TiWV2N2 (P4mm)

This crystal was built from TiWMo2N2 (P4mm; itself made from TaMoN by substitution) by replacing Mo by V.

The geometry is from r2SCAN (our DFT code, 500 eV cutoff) under symmetry constraints. Values from the machine-learned potential PET-OMAD-S follow a separate relaxation.

Computing times, on virtual CPUs of a shared Intel Xeon (Granite Rapids) server
Method | k-points | One run
r2SCAN (our DFT code) | 12×12×5 | 88 s on 1 CPU
r2SCAN (VASP) | 12×12×5 | not given
r2SCAN+SOC (our DFT code) | 12×12×5 | 8.5 min on 1 CPU
PET-OMAD-S | n/a | under 1 s on 1 CPU
One run is the wall time to compute the 6-atom cell from scratch, at fixed geometry with those k-points, plus any analysis of its bands, orbitals and charges, which differs between methods.

The density of states is a broadened average over interpolated bands, and can be 20% or more from the value at the Fermi level itself.

{"space_group": "P4mm (No. 99)", "abc_angstrom": [3.004, 3.004, 7.273], "angles": [90, 90, 90], "sites": [["N", "1a", 0, 0, 0.3657], ["N", "1b", 0.5, 0.5, 0.635], ["Ti", "1a", 0, 0, 0.6677], ["V", "1b", 0.5, 0.5, 0.9131], ["V", "1a", 0, 0, 0.0884], ["W", "1b", 0.5, 0.5, 0.3301]]}

Property | r2SCAN | PET-OMAD-S
Formation energy (eV/atom) | −0.856 | −0.872
Volume per atom (Å³) | 10.94 | 10.77
Bulk modulus (GPa) | n/a | 261
Density of states at E_F (states/eV per atom) | 0.55 | n/a

It has no band gap in r2SCAN.

At 0 K, PET-OMAD-S finds it unstable, with imaginary vibration in a supercell of 24 atoms (down to 64i cm⁻¹).